Relaxed structures: Cu2PtWO6

One point defect at a time was put into Cu2PtWO6: Cu vacancy; W vacancy. The perfect cell has 40 atoms. Its lattice was held, and the atoms relaxed.

A neutral Cu vacancy in Cu2PtWO6 (R-3), 40-atom cell, spin-polarized, relaxed in PBEsol (VASP):
{"group": "R3", "cell": {"a": 10.335, "c": 13.655}, "sites": [["Cu", "3a", 0, 0, 0.2526], ["Cu", "9b", 0.1663, 0.8322, 0.0785], ["Cu", "9b", 0.1664, 0.8323, 0.5759], ["O", "9b", 0.0045, 0.6888, 0.2467], ["O", "9b", 0.0047, 0.1885, 0.2486], ["O", "9b", 0.0168, 0.1623, 0.9145], ["O", "9b", 0.0211, 0.3493, 0.4125], ["O", "9b", 0.0211, 0.852, 0.4105], ["O", "9b", 0.1406, 0.6711, 0.4119], ["O", "9b", 0.1618, 0.1449, 0.0785], ["O", "9b", 0.1699, 0.0203, 0.5818], ["Pt", "3a", 0, 0, 0.4959], ["Pt", "9b", 0.1658, 0.3338, 0.8301], ["W", "3a", 0, 0, 0.9951], ["W", "9b", 0.1685, 0.8265, 0.332]]}

A neutral W vacancy in Cu2PtWO6 (R-3), 40-atom cell, spin-polarized, relaxed in PBEsol (VASP):
{"group": "R-3", "cell": {"a": 10.335, "c": 13.655}, "sites": [["Cu", "6c", 0, 0, 0.3418], ["Cu", "18f", 0.0257, 0.5094, 0.2255], ["O", "18f", 0.0076, 0.6888, 0.7503], ["O", "18f", 0.01, 0.186, 0.7466], ["O", "18f", 0.0144, 0.8448, 0.9124], ["O", "18f", 0.0341, 0.1779, 0.4251], ["Pt", "3a", 0, 0, 0], ["Pt", "9e", 0, 0.5, 0], ["W", "9d", 0, 0.5, 0.5]]}
